Crystal record: Ru3Ni2Si5 (R-3m)

Ru3Ni2Si5 was derived from Ru3Co2Al5 (R-3m; itself made from RuAl by substitution) by replacing Al by Si, then replacing Co by Ni.

VASP relaxed the cell in r2SCAN, with PBE PAW potentials (Si, Ni, Ru_pv), a 500 eV cutoff, Gaussian smearing of 0.1 eV. A copy was also relaxed with PBEsol (VASP) and the machine-learned potential PET-OMat-S.

Computing times, on virtual CPUs of a shared AMD EPYC server
Method | k-points | One run
r2SCAN (VASP) | 9×9×9 | 2.9 min on 12 CPUs
PBEsol (VASP) | 9×9×9 | 2.4 min on 4 CPUs
PET-OMat-S | n/a | under 1 s on 1 CPU
One run is the wall time to compute the 10-atom cell from scratch, at fixed geometry with those k-points, plus any analysis of its bands, orbitals and charges, which differs between methods.

A machine-learned potential finds that this structure, once disturbed, distorts and gains at least 45 meV per atom. The properties listed below are for a state with no moment on Ni. The density of states is a broadened average over interpolated bands, and can be 20% or more from the value at the Fermi level itself.

The crystal is trigonal (R-3m). Its primitive cell in JSON:
{"lattice_angstrom": [[-4.073, 0.0, 0.0], [2.0365, -3.5273, 0.0], [2.0365, 1.1758, 8.3656]], "species": ["Si", "Si", "Si", "Si", "Si", "Ni", "Ni", "Ru", "Ru", "Ru"], "fractional": [[0.8037, 0.4018, 0.2055], [0.5989, 0.7994, 0.3983], [0.4011, 0.2006, 0.6017], [0.1963, 0.5982, 0.7945], [0.0, 0.0, 0.0], [0.1975, 0.0988, 0.2963], [0.8025, 0.9012, 0.7037], [0.0, 0.5, 0.5], [0.6006, 0.3003, 0.9008], [0.3994, 0.6997, 0.0992]]}

At 0 K, PET-OMat-S finds it unstable against strain.

Formation energy (eV/atom): r2SCAN gives −0.346, PBEsol gives −0.460, PET-OMat-S gives −0.370
Volume per atom (Å³): r2SCAN gives 12.02, PBEsol gives 12.00, PET-OMat-S gives 12.30
Density of states at E_F (states/eV per atom): r2SCAN gives 0.69, PBEsol gives 0.73

It has no band gap in r2SCAN, and the states at the Fermi level are mainly Ru d and Ni d.